Computed properties of Nb2PtS2Se4 (P3m1)

This crystal was derived from Sn2PtS2Se4 (P3m1; itself made from SnSe2 by substitution) by replacing Sn by Nb.

Method
We optimised the atoms and lattice with plane-wave rev-vdW-DF2 in VASP, keeping the symmetry.

Computing times, on virtual CPUs of a shared server
Method | k-points | One run
rev-vdW-DF2 (VASP) | 11×11×2 | 2.4 min on 2 CPUs
r2SCAN+rVV10 (VASP) | 11×11×2 | 11 min on 2 CPUs
One run is the wall time to compute the 9-atom cell from scratch, at fixed geometry with those k-points, plus any analysis of its bands, orbitals and charges, which differs between methods.

The density of states is a broadened average over interpolated bands, and can be 20% or more from the value at the Fermi level itself. The formation energy's elemental references include the S8 molecule.

Structure
The crystal is trigonal (P3m1). Its primitive cell in fractional coordinates:
a, b, c = 3.514, 3.514, 17.581 Å; α, β, γ = 90°, 90°, 120°
S 0.3333 0.6667 0.4292
S 0.3333 0.6667 0.7427
Se 0.6667 0.3333 0.251
Se 0.3333 0.6667 0.085
Se 0.6667 0.3333 0.5884
Se 0.6667 0.3333 0.8968
Nb 0 0 0.9907
Nb 0 0 0.346
Pt 0 0 0.6701

Properties
Property | rev-vdW-DF2
Formation energy (eV/atom) | −0.740
Volume per atom (Å³) | 20.89
Density of states at E_F (states/eV per atom) | 0.50

It has no band gap in rev-vdW-DF2, and the states at the Fermi level are mainly Nb d.